Relaxed structures: Ti5Ge2Si

In Ti5Ge2Si, one Si atom in 4 was replaced by As, In or Bi. All runs used one cell of 32 atoms, in which the atoms and the lattice relaxed.

Ti5Ge2Si (Fmmm), relaxed in HSE06:
{"group": "Fmmm", "cell": {"a": 9.314, "b": 9.318, "c": 11.535}, "sites": [["Ge", "8g", 0.1378, 0, 0], ["Ge", "8h", 0, 0.1377, 0.5], ["Si", "8f", 0.25, 0.25, 0.25], ["Ti", "8e", 0.25, 0.25, 0], ["Ti", "16m", 0, 0.1609, 0.1548], ["Ti", "16n", 0.1607, 0, 0.345]]}

As substituting for Si in Ti5Ge2Si (Fmmm), 1 in 4, relaxed in r2SCAN:
{"group": "C222", "cell": {"a": 9.338, "b": 11.624, "c": 9.338}, "sites": [["As", "2a", 0, 0, 0], ["Ge", "4k", 0.25, 0.25, 0.1128], ["Ge", "4k", 0.25, 0.25, 0.388], ["Ge", "8l", 0.1124, 0.2501, 0.7501], ["Si", "2b", 0, 0.5, 0], ["Si", "2c", 0, 0.5, 0.5], ["Si", "2d", 0, 0, 0.5], ["Ti", "4g", 0, 0.2514, 0], ["Ti", "4h", 0, 0.2508, 0.5], ["Ti", "8l", 0.0886, 0.0963, 0.2524], ["Ti", "8l", 0.0892, 0.4049, 0.2495], ["Ti", "8l", 0.2478, 0.4038, 0.9115], ["Ti", "8l", 0.2492, 0.0953, 0.5892]]}

As substituting for Si in Ti5Ge2Si (Fmmm), 1 in 4, relaxed in PBEsol:
{"group": "C222", "cell": {"a": 9.289, "b": 11.469, "c": 9.29}, "sites": [["As", "2a", 0, 0, 0], ["Ge", "4k", 0.25, 0.25, 0.1127], ["Ge", "4k", 0.25, 0.25, 0.3882], ["Ge", "8l", 0.1122, 0.2503, 0.7501], ["Si", "2b", 0, 0.5, 0], ["Si", "2c", 0, 0.5, 0.5], ["Si", "2d", 0, 0, 0.5], ["Ti", "4g", 0, 0.2516, 0], ["Ti", "4h", 0, 0.2506, 0.5], ["Ti", "8l", 0.0886, 0.0959, 0.2517], ["Ti", "8l", 0.0895, 0.4054, 0.2497], ["Ti", "8l", 0.2487, 0.4043, 0.9114], ["Ti", "8l", 0.2493, 0.0949, 0.5893]]}

As substituting for Si in Ti5Ge2Si (Fmmm), 1 in 4, relaxed in HSE06:
{"group": "C222", "cell": {"a": 9.297, "b": 11.591, "c": 9.298}, "sites": [["As", "2a", 0, 0, 0], ["Ge", "4k", 0.25, 0.25, 0.1124], ["Ge", "4k", 0.25, 0.25, 0.3885], ["Ge", "8l", 0.112, 0.2505, 0.7502], ["Si", "2b", 0, 0.5, 0], ["Si", "2c", 0, 0.5, 0.5], ["Si", "2d", 0, 0, 0.5], ["Ti", "4g", 0, 0.2507, 0], ["Ti", "4h", 0, 0.2515, 0.5], ["Ti", "8l", 0.0886, 0.096, 0.2524], ["Ti", "8l", 0.0902, 0.4056, 0.2493], ["Ti", "8l", 0.2482, 0.4042, 0.9113], ["Ti", "8l", 0.2486, 0.0949, 0.5898]]}

In substituting for Si in Ti5Ge2Si (Fmmm), 1 in 4, relaxed in r2SCAN:
{"group": "C222", "cell": {"a": 9.422, "b": 11.623, "c": 9.422}, "sites": [["Ge", "4k", 0.25, 0.25, 0.1133], ["Ge", "4k", 0.25, 0.25, 0.3898], ["Ge", "8l", 0.1118, 0.2465, 0.7492], ["In", "2a", 0, 0, 0], ["Si", "2b", 0, 0.5, 0], ["Si", "2c", 0, 0.5, 0.5], ["Si", "2d", 0, 0, 0.5], ["Ti", "4g", 0, 0.2537, 0], ["Ti", "4h", 0, 0.2507, 0.5], ["Ti", "8l", 0.0869, 0.4029, 0.2509], ["Ti", "8l", 0.0926, 0.0962, 0.2617], ["Ti", "8l", 0.2383, 0.4017, 0.9089], ["Ti", "8l", 0.249, 0.4049, 0.5887]]}

In substituting for Si in Ti5Ge2Si (Fmmm), 1 in 4, relaxed in PBEsol:
{"group": "C222", "cell": {"a": 9.37, "b": 11.469, "c": 9.371}, "sites": [["Ge", "4k", 0.25, 0.25, 0.113], ["Ge", "4k", 0.25, 0.25, 0.39], ["Ge", "8l", 0.1116, 0.2472, 0.7494], ["In", "2a", 0, 0, 0], ["Si", "2b", 0, 0.5, 0], ["Si", "2c", 0, 0.5, 0.5], ["Si", "2d", 0, 0, 0.5], ["Ti", "4g", 0, 0.2544, 0], ["Ti", "4h", 0, 0.2507, 0.5], ["Ti", "8l", 0.0877, 0.4036, 0.251], ["Ti", "8l", 0.0921, 0.096, 0.261], ["Ti", "8l", 0.2394, 0.4023, 0.9089], ["Ti", "8l", 0.2493, 0.4054, 0.5891]]}

In substituting for Si in Ti5Ge2Si (Fmmm), 1 in 4, relaxed in HSE06:
{"group": "C222", "cell": {"a": 9.38, "b": 11.594, "c": 9.385}, "sites": [["Ge", "4k", 0.25, 0.25, 0.1128], ["Ge", "4k", 0.25, 0.25, 0.3903], ["Ge", "8l", 0.1113, 0.2462, 0.7491], ["In", "2a", 0, 0, 0], ["Si", "2b", 0, 0.5, 0], ["Si", "2c", 0, 0.5, 0.5], ["Si", "2d", 0, 0, 0.5], ["Ti", "4g", 0, 0.2535, 0], ["Ti", "4h", 0, 0.2515, 0.5], ["Ti", "8l", 0.0872, 0.4031, 0.2507], ["Ti", "8l", 0.0937, 0.0955, 0.2629], ["Ti", "8l", 0.2375, 0.402, 0.908], ["Ti", "8l", 0.2496, 0.4054, 0.5891]]}

Bi substituting for Si in Ti5Ge2Si (Fmmm), 1 in 4, relaxed in r2SCAN:
{"group": "C222", "cell": {"a": 9.401, "b": 11.732, "c": 9.4}, "sites": [["Bi", "2a", 0, 0, 0], ["Ge", "4k", 0.25, 0.25, 0.1143], ["Ge", "4k", 0.25, 0.25, 0.3909], ["Ge", "8l", 0.1117, 0.2474, 0.749], ["Si", "2b", 0, 0.5, 0], ["Si", "2c", 0, 0.5, 0.5], ["Si", "2d", 0, 0, 0.5], ["Ti", "4g", 0, 0.2543, 0], ["Ti", "4h", 0, 0.2522, 0.5], ["Ti", "8l", 0.0872, 0.4035, 0.2496], ["Ti", "8l", 0.0918, 0.0982, 0.2646], ["Ti", "8l", 0.2359, 0.4003, 0.9096], ["Ti", "8l", 0.2493, 0.0948, 0.589]]}

Bi substituting for Si in Ti5Ge2Si (Fmmm), 1 in 4, relaxed in PBEsol:
{"group": "C222", "cell": {"a": 9.352, "b": 11.57, "c": 9.353}, "sites": [["Bi", "2a", 0, 0, 0], ["Ge", "4k", 0.25, 0.25, 0.1142], ["Ge", "4k", 0.25, 0.25, 0.3912], ["Ge", "8l", 0.1116, 0.2475, 0.749], ["Si", "2b", 0, 0.5, 0], ["Si", "2c", 0, 0.5, 0.5], ["Si", "2d", 0, 0, 0.5], ["Ti", "4g", 0, 0.2549, 0], ["Ti", "4h", 0, 0.2517, 0.5], ["Ti", "8l", 0.0876, 0.4039, 0.25], ["Ti", "8l", 0.0919, 0.0976, 0.2638], ["Ti", "8l", 0.2367, 0.4007, 0.9096], ["Ti", "8l", 0.2496, 0.0943, 0.5893]]}

Bi substituting for Si in Ti5Ge2Si (Fmmm), 1 in 4, relaxed in HSE06:
{"group": "C222", "cell": {"a": 9.353, "b": 11.713, "c": 9.354}, "sites": [["Bi", "2a", 0, 0, 0], ["Ge", "4k", 0.25, 0.25, 0.1137], ["Ge", "4k", 0.25, 0.25, 0.3912], ["Ge", "8l", 0.1112, 0.2474, 0.7491], ["Si", "2b", 0, 0.5, 0], ["Si", "2c", 0, 0.5, 0.5], ["Si", "2d", 0, 0, 0.5], ["Ti", "4g", 0, 0.2524, 0], ["Ti", "4h", 0, 0.2544, 0.5], ["Ti", "8l", 0.0874, 0.4039, 0.2483], ["Ti", "8l", 0.0923, 0.0976, 0.2656], ["Ti", "8l", 0.235, 0.4008, 0.9092], ["Ti", "8l", 0.2478, 0.0944, 0.5894]]}
